Relaxed structures: TaNbW2Co12

One point defect at a time was put into TaNbW2Co12: Ta-on-Co antisite (next to 8 Co, 1 Nb and 3 W); W vacancy (site 2 of 2). The perfect cell has 48 atoms. Its lattice was held, and the atoms relaxed.

TaNbW2Co12 (P3m1), relaxed in r2SCAN:
{"group": "P3m1", "cell": {"a": 5.084, "c": 8.164}, "sites": [["Co", "3d", 0.159, 0.3179, 0.3781], ["Co", "3d", 0.1599, 0.3199, 0.872], ["Co", "3d", 0.3184, 0.1592, 0.1219], ["Co", "3d", 0.3198, 0.1599, 0.628], ["Nb", "1c", "2/3", "1/3", 0.3736], ["Ta", "1b", "1/3", "2/3", 0.1264], ["W", "1b", "1/3", "2/3", 0.623], ["W", "1c", "2/3", "1/3", 0.877]]}

TaNbW2Co12 (P3m1), relaxed in PBEsol:
{"group": "P3m1", "cell": {"a": 5.07, "c": 8.14}, "sites": [["Co", "3d", 0.1593, 0.3186, 0.8779], ["Co", "3d", 0.1601, 0.3202, 0.3721], ["Co", "3d", 0.3181, 0.1591, 0.6219], ["Co", "3d", 0.3201, 0.1601, 0.1279], ["Nb", "1b", "1/3", "2/3", 0.6263], ["Ta", "1c", "2/3", "1/3", 0.8737], ["W", "1b", "1/3", "2/3", 0.1232], ["W", "1c", "2/3", "1/3", 0.3769]]}

A neutral Ta-on-Co antisite (next to 8 Co, 1 Nb and 3 W) in TaNbW2Co12 (P3m1), 48-atom cell, spin-polarized, relaxed in r2SCAN:
48
Lattice="0 0 -8.1638 7.6262 4.403 0 0 -8.806 0" pbc="T T T"
W 0.073 -5.913 -7.27
W 5.097 -5.86 -7.169
W 2.539 -1.485 -7.169
Co 5.08 -1.465 -7.159
Co 6.351 0.736 -7.159
Co 2.56 -5.831 -7.124
Co 1.292 -3.699 -7.116
Co 3.75 -3.706 -7.135
Co 6.392 -3.672 -7.116
Co 0.001 -1.395 -7.135
Co 1.246 0.699 -7.124
Co 3.872 0.7 -7.114
W 2.522 -7.327 -5.089
Co 1.288 -5.11 -5.129
Co 3.744 -5.108 -5.126
Co 6.394 -5.097 -5.129
Co 2.527 -2.988 -5.129
W 5.024 -3.038 -5.085
Co 7.611 -2.964 -5.129
W 0.058 -2.832 -5.085
Co 1.211 -0.688 -5.126
Co 3.746 -0.721 -5.13
Ta 6.213 -0.652 -5.118
Co 5.039 1.52 -5.13
Co 2.561 -5.821 -3.084
Co 1.306 -3.704 -3.09
Co 3.739 -3.714 -3.068
Co 6.403 -3.682 -3.09
Co 0.002 -1.381 -3.068
Co 1.237 0.692 -3.084
Co 3.888 0.69 -3.095
Nb 2.542 -1.484 -3.045
Co 5.084 -1.453 -3.04
Co 6.342 0.726 -3.04
Nb 5.098 2.944 -3.045
Nb 0.078 -5.916 -2.93
Co 0.012 -7.434 -1
Co 1.36 -5.099 -1
Co 3.775 -5.12 -0.998
Co 2.549 -2.994 -0.997
Ta 5.08 -2.955 -1.03
Ta 0.015 -2.922 -1.03
Co 1.237 -0.71 -0.998
Co 3.857 -0.708 -0.994
Co 6.297 -0.7 -0.995
Co 5.084 1.416 -0.994
Ta 2.564 1.455 -1.03
Co 6.409 3.693 -0.997

A neutral Ta-on-Co antisite (next to 8 Co, 1 Nb and 3 W) in TaNbW2Co12 (P3m1), 48-atom cell, spin-polarized, relaxed in PBEsol:
48
Lattice="0 0 -8.1401 7.6056 4.3911 0 0 -8.7822 0" pbc="T T T"
W 0.072 -5.897 -7.264
Co 2.543 -5.802 -7.095
W 5.073 -5.846 -7.148
Co 1.302 -3.692 -7.095
Co 3.736 -3.696 -7.11
Co 6.383 -3.672 -7.095
W 2.529 -1.471 -7.148
Co 5.074 -1.462 -7.125
Co 1.226 0.699 -7.095
Co 3.868 0.694 -7.088
Co 6.338 0.728 -7.125
Co 7.604 3.004 -7.11
W 2.525 -7.313 -5.072
Co 1.275 -5.084 -5.114
Co 3.723 -5.089 -5.111
Co 6.396 -5.082 -5.112
W 5.011 -3.057 -5.069
Co 2.529 -2.998 -5.112
Co 7.576 -2.953 -5.114
W 0.083 -2.811 -5.069
Co 1.199 -0.68 -5.111
Co 3.759 -0.721 -5.115
Ta 6.197 -0.65 -5.097
Co 5.039 1.496 -5.115
Co 2.545 -5.794 -3.083
Co 1.312 -3.695 -3.082
Co 3.726 -3.701 -3.063
Co 6.391 -3.679 -3.082
Co 1.22 0.693 -3.083
Co 3.881 0.687 -3.088
Co 7.604 3.015 -3.063
Nb 5.073 -5.848 -3.035
Nb 2.531 -1.469 -3.035
Co 5.074 -1.452 -3.047
Co 6.329 0.723 -3.047
Nb 0.077 -5.899 -2.909
Co 0.006 -7.426 -0.999
Co 1.364 -5.074 -0.999
Co 3.759 -5.098 -0.996
Co 2.542 -2.989 -0.995
Ta 0.015 -2.913 -1.029
Ta 5.065 -2.948 -1.029
Co 1.224 -0.706 -0.996
Co 3.849 -0.695 -0.99
Co 6.272 -0.694 -0.992
Co 5.061 1.406 -0.99
Ta 2.554 1.453 -1.028
Co 6.395 3.684 -0.995

A neutral W vacancy (site 2 of 2) in TaNbW2Co12 (P3m1), 48-atom cell, spin-polarized, relaxed in r2SCAN:
{"group": "P31m", "cell": {"a": 8.806, "c": 8.164}, "sites": [["Co", "3c", 0, 0.5073, 0.1218], ["Co", "3c", 0, 0.5091, 0.6277], ["Co", "3c", 0, 0.8352, 0.3888], ["Co", "3c", 0, 0.8369, 0.8636], ["Co", "6d", 0.1588, 0.828, 0.1213], ["Co", "6d", 0.1598, 0.6682, 0.3768], ["Co", "6d", 0.1615, 0.6678, 0.873], ["Co", "6d", 0.1618, 0.8284, 0.6283], ["Nb", "3c", 0, 0.3358, 0.3741], ["Ta", "1a", 0, 0, 0.128], ["Ta", "2b", "1/3", "2/3", 0.1261], ["W", "2b", "1/3", "2/3", 0.6232], ["W", "3c", 0, 0.3354, 0.8753]]}

A neutral W vacancy (site 2 of 2) in TaNbW2Co12 (P3m1), 48-atom cell, spin-polarized, relaxed in PBEsol:
{"group": "P31m", "cell": {"a": 8.782, "c": 8.14}, "sites": [["Co", "3c", 0, 0.1636, 0.1334], ["Co", "3c", 0, 0.1649, 0.6147], ["Co", "3c", 0, 0.4917, 0.3723], ["Co", "3c", 0, 0.4921, 0.878], ["Co", "6d", 0.1582, 0.3312, 0.8786], ["Co", "6d", 0.1583, 0.4912, 0.6223], ["Co", "6d", 0.1597, 0.493, 0.1278], ["Co", "6d", 0.16, 0.3311, 0.3719], ["Nb", "3c", 0, 0.6649, 0.6258], ["Ta", "1a", 0, 0, 0.8717], ["Ta", "2b", "1/3", "2/3", 0.8735], ["W", "2b", "1/3", "2/3", 0.3769], ["W", "3c", 0, 0.6655, 0.1247]]}
